Relaxed structures: SiC

Biaxial strain was applied to SiC in the (0001) plane. Positive strain is tensile. The atoms and the rest of the lattice relaxed, so that the only stress is the imposed one.

SiC (R3m), +0.8% biaxial strain in the (0001) plane, relaxed in HSE06:
{"group": "R3m", "cell": {"a": 3.098, "c": 218.302}, "sites": [["C", "3a", 0, 0, 0.0086], ["C", "3a", 0, 0, 0.0316], ["C", "3a", 0, 0, 0.0776], ["C", "3a", 0, 0, 0.1006], ["C", "3a", 0, 0, 0.1466], ["C", "3a", 0, 0, 0.1696], ["C", "3a", 0, 0, 0.2155], ["C", "3a", 0, 0, 0.2385], ["C", "3a", 0, 0, 0.2845], ["C", "3a", 0, 0, 0.3075], ["C", "3a", 0, 0, 0.3535], ["C", "3a", 0, 0, 0.388], ["C", "3a", 0, 0, 0.4225], ["C", "3a", 0, 0, 0.4569], ["C", "3a", 0, 0, 0.4914], ["C", "3a", 0, 0, 0.5259], ["C", "3a", 0, 0, 0.5604], ["C", "3a", 0, 0, 0.5949], ["C", "3a", 0, 0, 0.6293], ["C", "3a", 0, 0, 0.6638], ["C", "3a", 0, 0, 0.7098], ["C", "3a", 0, 0, 0.7328], ["C", "3a", 0, 0, 0.7787], ["C", "3a", 0, 0, 0.8017], ["C", "3a", 0, 0, 0.8477], ["C", "3a", 0, 0, 0.8707], ["C", "3a", 0, 0, 0.9167], ["C", "3a", 0, 0, 0.9397], ["C", "3a", 0, 0, 0.9856], ["Si", "3a", 0, 0, 0.023], ["Si", "3a", 0, 0, 0.0689], ["Si", "3a", 0, 0, 0.0919], ["Si", "3a", 0, 0, 0.1379], ["Si", "3a", 0, 0, 0.1609], ["Si", "3a", 0, 0, 0.2069], ["Si", "3a", 0, 0, 0.2299], ["Si", "3a", 0, 0, 0.2758], ["Si", "3a", 0, 0, 0.2988], ["Si", "3a", 0, 0, 0.3448], ["Si", "3a", 0, 0, 0.3793], ["Si", "3a", 0, 0, 0.4138], ["Si", "3a", 0, 0, 0.4483], ["Si", "3a", 0, 0, 0.4827], ["Si", "3a", 0, 0, 0.5172], ["Si", "3a", 0, 0, 0.5517], ["Si", "3a", 0, 0, 0.5862], ["Si", "3a", 0, 0, 0.6207], ["Si", "3a", 0, 0, 0.6552], ["Si", "3a", 0, 0, 0.7011], ["Si", "3a", 0, 0, 0.7241], ["Si", "3a", 0, 0, 0.7701], ["Si", "3a", 0, 0, 0.7931], ["Si", "3a", 0, 0, 0.8391], ["Si", "3a", 0, 0, 0.8621], ["Si", "3a", 0, 0, 0.908], ["Si", "3a", 0, 0, 0.931], ["Si", "3a", 0, 0, 0.977], ["Si", "3a", 0, 0, 0]]}

SiC (R3m), +0.8% biaxial strain in the (0001) plane, relaxed in r2SCAN+D4:
{"group": "R3m", "cell": {"a": 3.096, "c": 218.257}, "sites": [["C", "3a", 0, 0, 0.0086], ["C", "3a", 0, 0, 0.0316], ["C", "3a", 0, 0, 0.0776], ["C", "3a", 0, 0, 0.1006], ["C", "3a", 0, 0, 0.1465], ["C", "3a", 0, 0, 0.1696], ["C", "3a", 0, 0, 0.2155], ["C", "3a", 0, 0, 0.2385], ["C", "3a", 0, 0, 0.2845], ["C", "3a", 0, 0, 0.3075], ["C", "3a", 0, 0, 0.3535], ["C", "3a", 0, 0, 0.388], ["C", "3a", 0, 0, 0.4224], ["C", "3a", 0, 0, 0.4569], ["C", "3a", 0, 0, 0.4914], ["C", "3a", 0, 0, 0.5259], ["C", "3a", 0, 0, 0.5604], ["C", "3a", 0, 0, 0.5949], ["C", "3a", 0, 0, 0.6293], ["C", "3a", 0, 0, 0.6638], ["C", "3a", 0, 0, 0.7098], ["C", "3a", 0, 0, 0.7328], ["C", "3a", 0, 0, 0.7787], ["C", "3a", 0, 0, 0.8017], ["C", "3a", 0, 0, 0.8477], ["C", "3a", 0, 0, 0.8707], ["C", "3a", 0, 0, 0.9167], ["C", "3a", 0, 0, 0.9397], ["C", "3a", 0, 0, 0.9856], ["Si", "3a", 0, 0, 0.023], ["Si", "3a", 0, 0, 0.0689], ["Si", "3a", 0, 0, 0.0919], ["Si", "3a", 0, 0, 0.1379], ["Si", "3a", 0, 0, 0.1609], ["Si", "3a", 0, 0, 0.2069], ["Si", "3a", 0, 0, 0.2299], ["Si", "3a", 0, 0, 0.2758], ["Si", "3a", 0, 0, 0.2988], ["Si", "3a", 0, 0, 0.3448], ["Si", "3a", 0, 0, 0.3793], ["Si", "3a", 0, 0, 0.4138], ["Si", "3a", 0, 0, 0.4483], ["Si", "3a", 0, 0, 0.4827], ["Si", "3a", 0, 0, 0.5172], ["Si", "3a", 0, 0, 0.5517], ["Si", "3a", 0, 0, 0.5862], ["Si", "3a", 0, 0, 0.6207], ["Si", "3a", 0, 0, 0.6552], ["Si", "3a", 0, 0, 0.7011], ["Si", "3a", 0, 0, 0.7241], ["Si", "3a", 0, 0, 0.7701], ["Si", "3a", 0, 0, 0.7931], ["Si", "3a", 0, 0, 0.8391], ["Si", "3a", 0, 0, 0.8621], ["Si", "3a", 0, 0, 0.908], ["Si", "3a", 0, 0, 0.931], ["Si", "3a", 0, 0, 0.977], ["Si", "3a", 0, 0, 0]]}

SiC (R3m), +1.6% biaxial strain in the (0001) plane, relaxed in HSE06:
{"group": "R3m", "cell": {"a": 3.123, "c": 217.976}, "sites": [["C", "3a", 0, 0, 0.0144], ["C", "3a", 0, 0, 0.0603], ["C", "3a", 0, 0, 0.0833], ["C", "3a", 0, 0, 0.1293], ["C", "3a", 0, 0, 0.1523], ["C", "3a", 0, 0, 0.1983], ["C", "3a", 0, 0, 0.2213], ["C", "3a", 0, 0, 0.2672], ["C", "3a", 0, 0, 0.2902], ["C", "3a", 0, 0, 0.3362], ["C", "3a", 0, 0, 0.3706], ["C", "3a", 0, 0, 0.4051], ["C", "3a", 0, 0, 0.4396], ["C", "3a", 0, 0, 0.4741], ["C", "3a", 0, 0, 0.5086], ["C", "3a", 0, 0, 0.5431], ["C", "3a", 0, 0, 0.5775], ["C", "3a", 0, 0, 0.612], ["C", "3a", 0, 0, 0.6465], ["C", "3a", 0, 0, 0.6925], ["C", "3a", 0, 0, 0.7155], ["C", "3a", 0, 0, 0.7615], ["C", "3a", 0, 0, 0.7845], ["C", "3a", 0, 0, 0.8304], ["C", "3a", 0, 0, 0.8534], ["C", "3a", 0, 0, 0.8994], ["C", "3a", 0, 0, 0.9224], ["C", "3a", 0, 0, 0.9684], ["C", "3a", 0, 0, 0.9914], ["Si", "3a", 0, 0, 0], ["Si", "3a", 0, 0, 0.023], ["Si", "3a", 0, 0, 0.069], ["Si", "3a", 0, 0, 0.092], ["Si", "3a", 0, 0, 0.138], ["Si", "3a", 0, 0, 0.161], ["Si", "3a", 0, 0, 0.2069], ["Si", "3a", 0, 0, 0.2299], ["Si", "3a", 0, 0, 0.2759], ["Si", "3a", 0, 0, 0.2989], ["Si", "3a", 0, 0, 0.3449], ["Si", "3a", 0, 0, 0.3793], ["Si", "3a", 0, 0, 0.4138], ["Si", "3a", 0, 0, 0.4483], ["Si", "3a", 0, 0, 0.4828], ["Si", "3a", 0, 0, 0.5173], ["Si", "3a", 0, 0, 0.5517], ["Si", "3a", 0, 0, 0.5862], ["Si", "3a", 0, 0, 0.6207], ["Si", "3a", 0, 0, 0.6552], ["Si", "3a", 0, 0, 0.7012], ["Si", "3a", 0, 0, 0.7242], ["Si", "3a", 0, 0, 0.7701], ["Si", "3a", 0, 0, 0.7931], ["Si", "3a", 0, 0, 0.8391], ["Si", "3a", 0, 0, 0.8621], ["Si", "3a", 0, 0, 0.9081], ["Si", "3a", 0, 0, 0.9311], ["Si", "3a", 0, 0, 0.977]]}

SiC (R3m), +1.6% biaxial strain in the (0001) plane, relaxed in r2SCAN+D4:
{"group": "R3m", "cell": {"a": 3.121, "c": 217.957}, "sites": [["C", "3a", 0, 0, 0.0144], ["C", "3a", 0, 0, 0.0603], ["C", "3a", 0, 0, 0.0833], ["C", "3a", 0, 0, 0.1293], ["C", "3a", 0, 0, 0.1523], ["C", "3a", 0, 0, 0.1983], ["C", "3a", 0, 0, 0.2213], ["C", "3a", 0, 0, 0.2672], ["C", "3a", 0, 0, 0.2902], ["C", "3a", 0, 0, 0.3362], ["C", "3a", 0, 0, 0.3707], ["C", "3a", 0, 0, 0.4051], ["C", "3a", 0, 0, 0.4396], ["C", "3a", 0, 0, 0.4741], ["C", "3a", 0, 0, 0.5086], ["C", "3a", 0, 0, 0.5431], ["C", "3a", 0, 0, 0.5775], ["C", "3a", 0, 0, 0.612], ["C", "3a", 0, 0, 0.6465], ["C", "3a", 0, 0, 0.6925], ["C", "3a", 0, 0, 0.7155], ["C", "3a", 0, 0, 0.7615], ["C", "3a", 0, 0, 0.7845], ["C", "3a", 0, 0, 0.8304], ["C", "3a", 0, 0, 0.8534], ["C", "3a", 0, 0, 0.8994], ["C", "3a", 0, 0, 0.9224], ["C", "3a", 0, 0, 0.9684], ["C", "3a", 0, 0, 0.9914], ["Si", "3a", 0, 0, 0], ["Si", "3a", 0, 0, 0.023], ["Si", "3a", 0, 0, 0.069], ["Si", "3a", 0, 0, 0.092], ["Si", "3a", 0, 0, 0.1379], ["Si", "3a", 0, 0, 0.161], ["Si", "3a", 0, 0, 0.2069], ["Si", "3a", 0, 0, 0.2299], ["Si", "3a", 0, 0, 0.2759], ["Si", "3a", 0, 0, 0.2989], ["Si", "3a", 0, 0, 0.3449], ["Si", "3a", 0, 0, 0.3793], ["Si", "3a", 0, 0, 0.4138], ["Si", "3a", 0, 0, 0.4483], ["Si", "3a", 0, 0, 0.4828], ["Si", "3a", 0, 0, 0.5173], ["Si", "3a", 0, 0, 0.5517], ["Si", "3a", 0, 0, 0.5862], ["Si", "3a", 0, 0, 0.6207], ["Si", "3a", 0, 0, 0.6552], ["Si", "3a", 0, 0, 0.7012], ["Si", "3a", 0, 0, 0.7242], ["Si", "3a", 0, 0, 0.7701], ["Si", "3a", 0, 0, 0.7931], ["Si", "3a", 0, 0, 0.8391], ["Si", "3a", 0, 0, 0.8621], ["Si", "3a", 0, 0, 0.9081], ["Si", "3a", 0, 0, 0.9311], ["Si", "3a", 0, 0, 0.977]]}

SiC (R3m), +2.4% biaxial strain in the (0001) plane, relaxed in HSE06:
{"group": "R3m", "cell": {"a": 3.147, "c": 217.656}, "sites": [["C", "3a", 0, 0, 0.0144], ["C", "3a", 0, 0, 0.0603], ["C", "3a", 0, 0, 0.0833], ["C", "3a", 0, 0, 0.1293], ["C", "3a", 0, 0, 0.1523], ["C", "3a", 0, 0, 0.1982], ["C", "3a", 0, 0, 0.2212], ["C", "3a", 0, 0, 0.2672], ["C", "3a", 0, 0, 0.2902], ["C", "3a", 0, 0, 0.3362], ["C", "3a", 0, 0, 0.3706], ["C", "3a", 0, 0, 0.4051], ["C", "3a", 0, 0, 0.4396], ["C", "3a", 0, 0, 0.4741], ["C", "3a", 0, 0, 0.5086], ["C", "3a", 0, 0, 0.543], ["C", "3a", 0, 0, 0.5775], ["C", "3a", 0, 0, 0.612], ["C", "3a", 0, 0, 0.6465], ["C", "3a", 0, 0, 0.6925], ["C", "3a", 0, 0, 0.7155], ["C", "3a", 0, 0, 0.7615], ["C", "3a", 0, 0, 0.7845], ["C", "3a", 0, 0, 0.8304], ["C", "3a", 0, 0, 0.8534], ["C", "3a", 0, 0, 0.8994], ["C", "3a", 0, 0, 0.9224], ["C", "3a", 0, 0, 0.9684], ["C", "3a", 0, 0, 0.9914], ["Si", "3a", 0, 0, 0], ["Si", "3a", 0, 0, 0.023], ["Si", "3a", 0, 0, 0.069], ["Si", "3a", 0, 0, 0.092], ["Si", "3a", 0, 0, 0.138], ["Si", "3a", 0, 0, 0.161], ["Si", "3a", 0, 0, 0.2069], ["Si", "3a", 0, 0, 0.2299], ["Si", "3a", 0, 0, 0.2759], ["Si", "3a", 0, 0, 0.2989], ["Si", "3a", 0, 0, 0.3449], ["Si", "3a", 0, 0, 0.3793], ["Si", "3a", 0, 0, 0.4138], ["Si", "3a", 0, 0, 0.4483], ["Si", "3a", 0, 0, 0.4828], ["Si", "3a", 0, 0, 0.5173], ["Si", "3a", 0, 0, 0.5518], ["Si", "3a", 0, 0, 0.5862], ["Si", "3a", 0, 0, 0.6207], ["Si", "3a", 0, 0, 0.6552], ["Si", "3a", 0, 0, 0.7012], ["Si", "3a", 0, 0, 0.7242], ["Si", "3a", 0, 0, 0.7701], ["Si", "3a", 0, 0, 0.7931], ["Si", "3a", 0, 0, 0.8391], ["Si", "3a", 0, 0, 0.8621], ["Si", "3a", 0, 0, 0.9081], ["Si", "3a", 0, 0, 0.9311], ["Si", "3a", 0, 0, 0.977]]}

SiC (R3m), +2.4% biaxial strain in the (0001) plane, relaxed in r2SCAN:
{"group": "R3m", "cell": {"a": 3.152, "c": 218.162}, "sites": [["C", "3a", 0, 0, 0.0086], ["C", "3a", 0, 0, 0.0316], ["C", "3a", 0, 0, 0.0776], ["C", "3a", 0, 0, 0.1006], ["C", "3a", 0, 0, 0.1466], ["C", "3a", 0, 0, 0.1696], ["C", "3a", 0, 0, 0.2155], ["C", "3a", 0, 0, 0.2385], ["C", "3a", 0, 0, 0.2845], ["C", "3a", 0, 0, 0.3075], ["C", "3a", 0, 0, 0.3535], ["C", "3a", 0, 0, 0.388], ["C", "3a", 0, 0, 0.4225], ["C", "3a", 0, 0, 0.457], ["C", "3a", 0, 0, 0.4914], ["C", "3a", 0, 0, 0.5259], ["C", "3a", 0, 0, 0.5604], ["C", "3a", 0, 0, 0.5949], ["C", "3a", 0, 0, 0.6294], ["C", "3a", 0, 0, 0.6638], ["C", "3a", 0, 0, 0.7098], ["C", "3a", 0, 0, 0.7328], ["C", "3a", 0, 0, 0.7787], ["C", "3a", 0, 0, 0.8018], ["C", "3a", 0, 0, 0.8477], ["C", "3a", 0, 0, 0.8707], ["C", "3a", 0, 0, 0.9167], ["C", "3a", 0, 0, 0.9397], ["C", "3a", 0, 0, 0.9856], ["Si", "3a", 0, 0, 0.023], ["Si", "3a", 0, 0, 0.0689], ["Si", "3a", 0, 0, 0.0919], ["Si", "3a", 0, 0, 0.1379], ["Si", "3a", 0, 0, 0.1609], ["Si", "3a", 0, 0, 0.2069], ["Si", "3a", 0, 0, 0.2299], ["Si", "3a", 0, 0, 0.2758], ["Si", "3a", 0, 0, 0.2988], ["Si", "3a", 0, 0, 0.3448], ["Si", "3a", 0, 0, 0.3793], ["Si", "3a", 0, 0, 0.4138], ["Si", "3a", 0, 0, 0.4483], ["Si", "3a", 0, 0, 0.4827], ["Si", "3a", 0, 0, 0.5172], ["Si", "3a", 0, 0, 0.5517], ["Si", "3a", 0, 0, 0.5862], ["Si", "3a", 0, 0, 0.6207], ["Si", "3a", 0, 0, 0.6551], ["Si", "3a", 0, 0, 0.7011], ["Si", "3a", 0, 0, 0.7241], ["Si", "3a", 0, 0, 0.7701], ["Si", "3a", 0, 0, 0.7931], ["Si", "3a", 0, 0, 0.839], ["Si", "3a", 0, 0, 0.862], ["Si", "3a", 0, 0, 0.908], ["Si", "3a", 0, 0, 0.931], ["Si", "3a", 0, 0, 0.977], ["Si", "3a", 0, 0, 0]]}

SiC (R3m), +2.4% biaxial strain in the (0001) plane, relaxed in r2SCAN+D4:
{"group": "R3m", "cell": {"a": 3.145, "c": 217.673}, "sites": [["C", "3a", 0, 0, 0.0144], ["C", "3a", 0, 0, 0.0603], ["C", "3a", 0, 0, 0.0833], ["C", "3a", 0, 0, 0.1293], ["C", "3a", 0, 0, 0.1523], ["C", "3a", 0, 0, 0.1982], ["C", "3a", 0, 0, 0.2213], ["C", "3a", 0, 0, 0.2672], ["C", "3a", 0, 0, 0.2902], ["C", "3a", 0, 0, 0.3362], ["C", "3a", 0, 0, 0.3706], ["C", "3a", 0, 0, 0.4051], ["C", "3a", 0, 0, 0.4396], ["C", "3a", 0, 0, 0.4741], ["C", "3a", 0, 0, 0.5086], ["C", "3a", 0, 0, 0.543], ["C", "3a", 0, 0, 0.5775], ["C", "3a", 0, 0, 0.612], ["C", "3a", 0, 0, 0.6465], ["C", "3a", 0, 0, 0.6925], ["C", "3a", 0, 0, 0.7155], ["C", "3a", 0, 0, 0.7615], ["C", "3a", 0, 0, 0.7845], ["C", "3a", 0, 0, 0.8304], ["C", "3a", 0, 0, 0.8534], ["C", "3a", 0, 0, 0.8994], ["C", "3a", 0, 0, 0.9224], ["C", "3a", 0, 0, 0.9684], ["C", "3a", 0, 0, 0.9914], ["Si", "3a", 0, 0, 0], ["Si", "3a", 0, 0, 0.023], ["Si", "3a", 0, 0, 0.069], ["Si", "3a", 0, 0, 0.092], ["Si", "3a", 0, 0, 0.138], ["Si", "3a", 0, 0, 0.161], ["Si", "3a", 0, 0, 0.2069], ["Si", "3a", 0, 0, 0.2299], ["Si", "3a", 0, 0, 0.2759], ["Si", "3a", 0, 0, 0.2989], ["Si", "3a", 0, 0, 0.3449], ["Si", "3a", 0, 0, 0.3793], ["Si", "3a", 0, 0, 0.4138], ["Si", "3a", 0, 0, 0.4483], ["Si", "3a", 0, 0, 0.4828], ["Si", "3a", 0, 0, 0.5173], ["Si", "3a", 0, 0, 0.5517], ["Si", "3a", 0, 0, 0.5862], ["Si", "3a", 0, 0, 0.6207], ["Si", "3a", 0, 0, 0.6552], ["Si", "3a", 0, 0, 0.7012], ["Si", "3a", 0, 0, 0.7242], ["Si", "3a", 0, 0, 0.7701], ["Si", "3a", 0, 0, 0.7931], ["Si", "3a", 0, 0, 0.8391], ["Si", "3a", 0, 0, 0.8621], ["Si", "3a", 0, 0, 0.9081], ["Si", "3a", 0, 0, 0.9311], ["Si", "3a", 0, 0, 0.977]]}

SiC (R3m), +2.4% biaxial strain in the (0001) plane, other dimensions held, relaxed in HSE06:
{"group": "R3m", "cell": {"a": 3.147, "c": 218.65}, "sites": [["C", "3a", 0, 0, 0.0144], ["C", "3a", 0, 0, 0.0603], ["C", "3a", 0, 0, 0.0833], ["C", "3a", 0, 0, 0.1293], ["C", "3a", 0, 0, 0.1523], ["C", "3a", 0, 0, 0.1983], ["C", "3a", 0, 0, 0.2213], ["C", "3a", 0, 0, 0.2672], ["C", "3a", 0, 0, 0.2902], ["C", "3a", 0, 0, 0.3362], ["C", "3a", 0, 0, 0.3706], ["C", "3a", 0, 0, 0.4051], ["C", "3a", 0, 0, 0.4396], ["C", "3a", 0, 0, 0.4741], ["C", "3a", 0, 0, 0.5086], ["C", "3a", 0, 0, 0.5431], ["C", "3a", 0, 0, 0.5775], ["C", "3a", 0, 0, 0.612], ["C", "3a", 0, 0, 0.6465], ["C", "3a", 0, 0, 0.6925], ["C", "3a", 0, 0, 0.7155], ["C", "3a", 0, 0, 0.7615], ["C", "3a", 0, 0, 0.7845], ["C", "3a", 0, 0, 0.8304], ["C", "3a", 0, 0, 0.8534], ["C", "3a", 0, 0, 0.8994], ["C", "3a", 0, 0, 0.9224], ["C", "3a", 0, 0, 0.9684], ["C", "3a", 0, 0, 0.9914], ["Si", "3a", 0, 0, 0], ["Si", "3a", 0, 0, 0.023], ["Si", "3a", 0, 0, 0.069], ["Si", "3a", 0, 0, 0.092], ["Si", "3a", 0, 0, 0.138], ["Si", "3a", 0, 0, 0.161], ["Si", "3a", 0, 0, 0.2069], ["Si", "3a", 0, 0, 0.2299], ["Si", "3a", 0, 0, 0.2759], ["Si", "3a", 0, 0, 0.2989], ["Si", "3a", 0, 0, 0.3449], ["Si", "3a", 0, 0, 0.3793], ["Si", "3a", 0, 0, 0.4138], ["Si", "3a", 0, 0, 0.4483], ["Si", "3a", 0, 0, 0.4828], ["Si", "3a", 0, 0, 0.5173], ["Si", "3a", 0, 0, 0.5517], ["Si", "3a", 0, 0, 0.5862], ["Si", "3a", 0, 0, 0.6207], ["Si", "3a", 0, 0, 0.6552], ["Si", "3a", 0, 0, 0.7012], ["Si", "3a", 0, 0, 0.7242], ["Si", "3a", 0, 0, 0.7701], ["Si", "3a", 0, 0, 0.7931], ["Si", "3a", 0, 0, 0.8391], ["Si", "3a", 0, 0, 0.8621], ["Si", "3a", 0, 0, 0.9081], ["Si", "3a", 0, 0, 0.9311], ["Si", "3a", 0, 0, 0.977]]}

SiC (R3m), +2.4% biaxial strain in the (0001) plane, other dimensions held, relaxed in r2SCAN:
{"group": "R3m", "cell": {"a": 3.152, "c": 219.052}, "sites": [["C", "3a", 0, 0, 0.0086], ["C", "3a", 0, 0, 0.0316], ["C", "3a", 0, 0, 0.0776], ["C", "3a", 0, 0, 0.1006], ["C", "3a", 0, 0, 0.1466], ["C", "3a", 0, 0, 0.1696], ["C", "3a", 0, 0, 0.2155], ["C", "3a", 0, 0, 0.2385], ["C", "3a", 0, 0, 0.2845], ["C", "3a", 0, 0, 0.3075], ["C", "3a", 0, 0, 0.3535], ["C", "3a", 0, 0, 0.388], ["C", "3a", 0, 0, 0.4225], ["C", "3a", 0, 0, 0.4569], ["C", "3a", 0, 0, 0.4914], ["C", "3a", 0, 0, 0.5259], ["C", "3a", 0, 0, 0.5604], ["C", "3a", 0, 0, 0.5949], ["C", "3a", 0, 0, 0.6294], ["C", "3a", 0, 0, 0.6638], ["C", "3a", 0, 0, 0.7098], ["C", "3a", 0, 0, 0.7328], ["C", "3a", 0, 0, 0.7787], ["C", "3a", 0, 0, 0.8017], ["C", "3a", 0, 0, 0.8477], ["C", "3a", 0, 0, 0.8707], ["C", "3a", 0, 0, 0.9167], ["C", "3a", 0, 0, 0.9397], ["C", "3a", 0, 0, 0.9856], ["Si", "3a", 0, 0, 0.023], ["Si", "3a", 0, 0, 0.0689], ["Si", "3a", 0, 0, 0.0919], ["Si", "3a", 0, 0, 0.1379], ["Si", "3a", 0, 0, 0.1609], ["Si", "3a", 0, 0, 0.2069], ["Si", "3a", 0, 0, 0.2299], ["Si", "3a", 0, 0, 0.2758], ["Si", "3a", 0, 0, 0.2988], ["Si", "3a", 0, 0, 0.3448], ["Si", "3a", 0, 0, 0.3793], ["Si", "3a", 0, 0, 0.4138], ["Si", "3a", 0, 0, 0.4483], ["Si", "3a", 0, 0, 0.4827], ["Si", "3a", 0, 0, 0.5172], ["Si", "3a", 0, 0, 0.5517], ["Si", "3a", 0, 0, 0.5862], ["Si", "3a", 0, 0, 0.6207], ["Si", "3a", 0, 0, 0.6551], ["Si", "3a", 0, 0, 0.7011], ["Si", "3a", 0, 0, 0.7241], ["Si", "3a", 0, 0, 0.7701], ["Si", "3a", 0, 0, 0.7931], ["Si", "3a", 0, 0, 0.839], ["Si", "3a", 0, 0, 0.862], ["Si", "3a", 0, 0, 0.908], ["Si", "3a", 0, 0, 0.931], ["Si", "3a", 0, 0, 0.977], ["Si", "3a", 0, 0, 0]]}

SiC (R3m), +2.4% biaxial strain in the (0001) plane, other dimensions held, relaxed in r2SCAN+D4:
{"group": "R3m", "cell": {"a": 3.145, "c": 218.562}, "sites": [["C", "3a", 0, 0, 0.0144], ["C", "3a", 0, 0, 0.0603], ["C", "3a", 0, 0, 0.0833], ["C", "3a", 0, 0, 0.1293], ["C", "3a", 0, 0, 0.1523], ["C", "3a", 0, 0, 0.1983], ["C", "3a", 0, 0, 0.2213], ["C", "3a", 0, 0, 0.2672], ["C", "3a", 0, 0, 0.2902], ["C", "3a", 0, 0, 0.3362], ["C", "3a", 0, 0, 0.3706], ["C", "3a", 0, 0, 0.4051], ["C", "3a", 0, 0, 0.4396], ["C", "3a", 0, 0, 0.4741], ["C", "3a", 0, 0, 0.5086], ["C", "3a", 0, 0, 0.5431], ["C", "3a", 0, 0, 0.5775], ["C", "3a", 0, 0, 0.612], ["C", "3a", 0, 0, 0.6465], ["C", "3a", 0, 0, 0.6925], ["C", "3a", 0, 0, 0.7155], ["C", "3a", 0, 0, 0.7615], ["C", "3a", 0, 0, 0.7845], ["C", "3a", 0, 0, 0.8304], ["C", "3a", 0, 0, 0.8534], ["C", "3a", 0, 0, 0.8994], ["C", "3a", 0, 0, 0.9224], ["C", "3a", 0, 0, 0.9684], ["C", "3a", 0, 0, 0.9914], ["Si", "3a", 0, 0, 0], ["Si", "3a", 0, 0, 0.023], ["Si", "3a", 0, 0, 0.069], ["Si", "3a", 0, 0, 0.092], ["Si", "3a", 0, 0, 0.138], ["Si", "3a", 0, 0, 0.161], ["Si", "3a", 0, 0, 0.2069], ["Si", "3a", 0, 0, 0.2299], ["Si", "3a", 0, 0, 0.2759], ["Si", "3a", 0, 0, 0.2989], ["Si", "3a", 0, 0, 0.3449], ["Si", "3a", 0, 0, 0.3793], ["Si", "3a", 0, 0, 0.4138], ["Si", "3a", 0, 0, 0.4483], ["Si", "3a", 0, 0, 0.4828], ["Si", "3a", 0, 0, 0.5173], ["Si", "3a", 0, 0, 0.5517], ["Si", "3a", 0, 0, 0.5862], ["Si", "3a", 0, 0, 0.6207], ["Si", "3a", 0, 0, 0.6552], ["Si", "3a", 0, 0, 0.7012], ["Si", "3a", 0, 0, 0.7242], ["Si", "3a", 0, 0, 0.7701], ["Si", "3a", 0, 0, 0.7931], ["Si", "3a", 0, 0, 0.8391], ["Si", "3a", 0, 0, 0.8621], ["Si", "3a", 0, 0, 0.9081], ["Si", "3a", 0, 0, 0.9311], ["Si", "3a", 0, 0, 0.977]]}
